Relaxed structures: Ca2PbF6

Biaxial strain was applied to Ca2PbF6 in the (11-20) plane. Positive strain is tensile. Indices refer to the conventional cell of the ordered crystal (P-3m1). On the cubic axes of the simpler crystal in which Ca and Pb aren't told apart, (11-20) is of the type {110}. The atoms and the rest of the lattice relaxed, so that the only stress is the imposed one.

Ca2PbF6 (P-3m1), -0.5% biaxial strain in the (11-20) plane, relaxed in PBE (Quantum ESPRESSO):
{"group": "C2/m", "cell": {"a": 6.918, "b": 4.036, "c": 9.787, "beta": 90.0}, "sites": [["Ca", "4i", 0.1664, 0.5, 0.6566], ["F", "4i", 0.0004, 0, 0.2678], ["F", "4i", 0.1653, 0.5, 0.8992], ["F", "4i", 0.167, 0.5, 0.4195], ["Pb", "2a", 0, 0, 0]]}

Ca2PbF6 (P-3m1), +0.5% biaxial strain in the (11-20) plane, relaxed in PBE (Quantum ESPRESSO):
{"group": "C2/m", "cell": {"a": 6.988, "b": 3.993, "c": 9.885, "beta": 90.0}, "sites": [["Ca", "4i", 0.1669, 0.5, 0.6565], ["F", "4i", 0.0004, 0, 0.7326], ["F", "4i", 0.1664, 0.5, 0.4202], ["F", "4i", 0.168, 0.5, 0.8989], ["Pb", "2a", 0, 0, 0]]}

Ca2PbF6 (P-3m1), +1% biaxial strain in the (11-20) plane, relaxed in PBE (Quantum ESPRESSO):
{"group": "C2/m", "cell": {"a": 7.023, "b": 3.973, "c": 9.935, "beta": 90.0}, "sites": [["Ca", "4i", 0.1672, 0.5, 0.6564], ["F", "4i", 0.0009, 0, 0.7327], ["F", "4i", 0.1661, 0.5, 0.4206], ["F", "4i", 0.1693, 0.5, 0.8988], ["Pb", "2a", 0, 0, 0]]}

Ca2PbF6 (P-3m1), +1% biaxial strain in the (11-20) plane, other dimensions held, relaxed in PBE (Quantum ESPRESSO):
{"group": "C2/m", "cell": {"a": 7.023, "b": 4.014, "c": 9.935, "beta": 90.0}, "sites": [["Ca", "4i", 0.167, 0.5, 0.6565], ["F", "4i", 0.0005, 0, 0.7325], ["F", "4i", 0.1664, 0.5, 0.4205], ["F", "4i", 0.1679, 0.5, 0.8993], ["Pb", "2a", 0, 0, 0]]}
